Computed properties of ZrCr2N3 (Immm)

ZrCr2N3 was derived from ZrTi2N3 (Immm; itself made from TiN by substitution) by replacing Ti by Cr.

PBE: plane-wave DFT (VASP), gave the structure
SevenNet-l3i5: machine-learned potential, relaxed for itself

Computing times, on virtual CPUs of a shared Intel Xeon (Granite Rapids) server
Method | k-points | One run
PBE (VASP) | 12×12×12 | not given
r2SCAN+rVV10 (our DFT code) | 12×12×12 | 84 s on 4 CPUs
SevenNet-l3i5 | n/a | under 1 s on 1 CPU
One run is the wall time to compute the 6-atom cell from scratch, at fixed geometry with those k-points, plus any analysis of its bands, orbitals and charges, which differs between methods.

The density of states is a broadened average over interpolated bands, and can be 20% or more from the value at the Fermi level itself. Bulk ZrCr2N3 was computed with parallel spins. At its relaxed geometry under PBE, the lower of two antiparallel starts ends about 25 meV per magnetic atom higher, and no other order was tried.

Formation energy (eV/atom): PBE gives −0.862, SevenNet-l3i5 gives −0.769
Spin moment per atom (μB): PBE gives 0.88
Volume per atom (Å³): PBE gives 10.11, SevenNet-l3i5 gives 10.08
Density of states at E_F (states/eV per atom): PBE gives 0.22

It has no band gap in PBE, and the states at the Fermi level are mainly Cr d.

At 0 K, SevenNet-l3i5 finds it unstable, with imaginary vibration at the zone centre (down to 49i cm⁻¹).

The crystal is orthorhombic (Immm). Its primitive cell in POSCAR format:
ZrCr2N3
1.0
-1.5414 2.1774 4.5192
1.5414 -2.1774 4.5192
1.5414 2.1774 -4.5192
N Cr Zr
3 2 1
Direct
0.5 0 0.5
0.819 0.319 0.5
0.181 0.681 0.5
0.3302 0.3302 0
0.6698 0.6698 0
0 0 0